Relaxed structures: Hf2FePdCu2Al2

In Hf2FePdCu2Al2, one Pd atom in 4 was replaced by Ni or Au. All runs used one cell of 32 atoms, in which the atoms and the lattice relaxed.

Hf2FePdCu2Al2 (Pmm2), spin-polarized, relaxed in r2SCAN:
{"group": "Pmm2", "cell": {"a": 4.376, "b": 4.378, "c": 6.27}, "sites": [["Al", "1b", 0, 0.5, 0.2391], ["Al", "1c", 0.5, 0, 0.761], ["Cu", "1a", 0, 0, 0.5], ["Cu", "1d", 0.5, 0.5, 0.0003], ["Fe", "1a", 0, 0, 0.9999], ["Hf", "1b", 0, 0.5, 0.7561], ["Hf", "1c", 0.5, 0, 0.2439], ["Pd", "1d", 0.5, 0.5, 0.4998]]}

Hf2FePdCu2Al2 (Pmm2), spin-polarized, relaxed in PBEsol:
{"group": "Pmm2", "cell": {"a": 4.336, "b": 4.336, "c": 6.248}, "sites": [["Al", "1b", 0, 0.5, 0.2402], ["Al", "1c", 0.5, 0, 0.7598], ["Cu", "1a", 0, 0, 0.5001], ["Cu", "1d", 0.5, 0.5, 0], ["Fe", "1a", 0, 0, 0], ["Hf", "1b", 0, 0.5, 0.7598], ["Hf", "1c", 0.5, 0, 0.2403], ["Pd", "1d", 0.5, 0.5, 0.5]]}

Ni substituting for Pd in Hf2FePdCu2Al2 (Pmm2), 1 in 4, spin-polarized, relaxed in r2SCAN:
32
Lattice="-4.369 -0.0001 -6.2221 -4.369 -0.0001 6.2221 0.0001 8.738 0" pbc="T T T"
Hf -4.363 2.184 -4.714
Hf -4.437 6.553 -4.654
Cu -4.358 0.011 -3.111
Pd -6.553 2.184 -3.099
Pd -2.184 2.184 -3.108
Cu -4.358 4.358 -3.111
Hf -6.553 4.445 -1.565
Hf -6.553 8.661 -1.565
Hf -2.185 -0.001 -1.511
Al -4.375 2.184 -1.492
Hf -2.184 4.37 -1.511
Al -4.403 6.553 -1.504
Cu -6.553 2.184 -0.072
Cu -2.184 2.184 0.012
Fe -8.733 4.377 0
Fe -4.374 4.377 0
Cu -2.184 6.553 -0.024
Fe -8.733 8.73 0
Fe -4.374 8.73 0
Cu -6.553 6.553 0.08
Al -6.553 0.002 1.476
Hf -4.375 2.184 1.508
Al -6.553 4.367 1.476
Al -2.184 4.397 1.518
Al -2.184 8.71 1.518
Hf -4.301 6.553 1.568
Cu -4.38 0.011 3.112
Cu -4.38 4.358 3.112
Pd -6.553 6.553 3.102
Ni -2.184 6.553 3.108
Al -4.363 2.184 4.73
Al -4.335 6.553 4.718

Ni substituting for Pd in Hf2FePdCu2Al2 (Pmm2), 1 in 4, spin-polarized, relaxed in PBEsol:
32
Lattice="-4.3316 -0.0001 -6.1955 -4.3316 -0.0001 6.1955 0.0001 8.6581 0" pbc="T T T"
Hf -4.324 2.164 -4.717
Hf -4.394 6.493 -4.657
Cu -4.32 0.011 -3.097
Pd -6.497 2.164 -3.09
Pd -2.166 2.164 -3.096
Cu -4.32 4.318 -3.097
Hf -2.166 0.001 -1.481
Al -4.337 2.164 -1.493
Hf -2.166 4.328 -1.481
Hf -6.497 4.402 -1.536
Al -4.365 6.493 -1.504
Hf -6.497 8.585 -1.536
Cu -6.497 2.164 -0.074
Cu -2.166 2.164 0.018
Fe -8.658 4.336 -0.001
Fe -4.337 4.336 -0.001
Cu -2.166 6.494 -0.023
Fe -8.658 8.651 -0.001
Fe -4.337 8.651 -0.001
Cu -6.497 6.493 0.083
Al -6.497 0.004 1.475
Hf -4.34 2.164 1.479
Al -6.497 4.325 1.475
Al -2.166 4.356 1.52
Hf -4.269 6.493 1.539
Al -2.166 8.631 1.52
Cu -4.343 0.011 3.099
Cu -4.343 4.318 3.099
Pd -6.497 6.493 3.091
Ni -2.166 6.494 3.091
Al -4.326 2.164 4.702
Al -4.298 6.493 4.691

Au substituting for Pd in Hf2FePdCu2Al2 (Pmm2), 1 in 4, spin-polarized, relaxed in r2SCAN:
32
Lattice="-4.3839 0.0001 -6.297 -4.3839 0.0001 6.297 -0.0001 8.76 0" pbc="T T T"
Hf -4.385 2.19 -4.765
Hf -4.364 6.57 -4.77
Cu -4.367 0.021 -3.146
Cu -4.367 4.36 -3.146
Au -6.576 6.57 -3.146
Pd -2.192 6.57 -3.139
Hf -6.576 0.024 -1.522
Hf -2.192 0.001 -1.537
Al -4.382 2.19 -1.505
Hf -6.576 4.357 -1.522
Hf -2.192 4.379 -1.537
Al -4.362 6.57 -1.488
Cu -6.576 2.19 0.022
Cu -2.192 2.19 -0.014
Fe -4.385 4.383 -0.001
Cu -6.576 6.57 0.002
Cu -2.192 6.57 -0.005
Fe -4.385 8.757 -0.001
Al -6.576 0.001 1.508
Al -2.192 0.021 1.482
Hf -4.383 2.19 1.532
Al -6.576 4.379 1.508
Al -2.192 4.359 1.482
Hf -4.404 6.57 1.527
Pd -6.576 2.19 3.143
Pd -2.192 2.19 3.135
Cu -4.4 0.021 3.151
Cu -4.401 4.36 3.151
Al -4.386 2.19 4.792
Al -4.406 6.57 4.809
Fe -4.383 4.383 6.296
Fe -4.383 8.757 6.296

Au substituting for Pd in Hf2FePdCu2Al2 (Pmm2), 1 in 4, spin-polarized, relaxed in PBEsol:
32
Lattice="-4.3381 0 -6.2869 -4.3381 0 6.2869 -0.0001 8.6697 0" pbc="T T T"
Hf -4.34 2.167 -4.779
Hf -4.318 6.502 -4.788
Cu -4.324 0.017 -3.142
Cu -4.324 4.317 -3.142
Au -6.507 6.502 -3.142
Pd -2.169 6.502 -3.136
Hf -6.507 0.023 -1.496
Hf -2.169 0 -1.511
Al -4.336 2.167 -1.508
Hf -6.507 4.312 -1.496
Hf -2.169 4.335 -1.511
Al -4.315 6.502 -1.491
Cu -6.507 2.167 0.024
Cu -2.169 2.167 -0.015
Fe -4.339 4.337 -0.001
Cu -6.507 6.502 -0.004
Cu -2.169 6.502 0.002
Fe -4.339 8.668 -0.001
Al -6.507 0.001 1.512
Al -2.169 0.022 1.486
Hf -4.336 2.167 1.507
Al -6.507 4.334 1.512
Al -2.169 4.313 1.486
Hf -4.359 6.502 1.499
Cu -4.352 0.017 3.145
Pd -6.507 2.167 3.139
Pd -2.169 2.167 3.133
Cu -4.352 4.317 3.145
Al -4.34 2.167 4.779
Al -4.361 6.502 4.796
Fe -4.337 4.337 6.286
Fe -4.337 8.668 6.286
